Crystal record: CuFeSeTe (Pmm2)

CuFeSeTe was built from MnFeSeTe (Pmm2; itself made from FeTe by substitution) by replacing Mn by Cu.

We optimised the atoms and lattice with plane-wave rev-vdW-DF2 in VASP, keeping the symmetry. We then ran r2SCAN+rVV10 (VASP) on the result.

Computing times, on virtual CPUs of a shared server
Method | k-points | One run
rev-vdW-DF2 (VASP) | 10×10×6 | 2.8 min on 8 CPUs
r2SCAN+rVV10 (VASP) | 10×10×6 | 22 min on 4 CPUs
One run is the wall time to compute the 4-atom cell from scratch, at fixed geometry with those k-points, plus any analysis of its bands, orbitals and charges, which differs between methods.

The density of states is a broadened average over interpolated bands, and can be 20% or more from the value at the Fermi level itself. The Fermi velocity is from interpolated bands, which at times puts it 10 to 20% too low. The spins were started parallel, and another order may lie lower.

The crystal is orthorhombic, Pmm2 (No. 25), with a = 3.792 Å, b = 3.808 Å, c = 5.831 Å. Its sites are Cu 1a (0, 0, 0.010); Fe 1d (1/2, 1/2, 0.013); Se 1c (1/2, 0, 0.268); Te 1b (0, 1/2, 0.709).

Formation energy (eV/atom): rev-vdW-DF2 gives −0.064
Spin moment per atom (μB): rev-vdW-DF2 gives 0.73, r2SCAN+rVV10 gives 0.94
Volume per atom (Å³): rev-vdW-DF2 gives 21.05
Density of states at E_F (states/eV per atom): rev-vdW-DF2 gives 0.83, r2SCAN+rVV10 gives 0.49
Mean Fermi velocity (10⁵ m/s): rev-vdW-DF2 gives 2.5, r2SCAN+rVV10 gives 3.8

It has no band gap in rev-vdW-DF2, and the states at the Fermi level are mainly Fe d.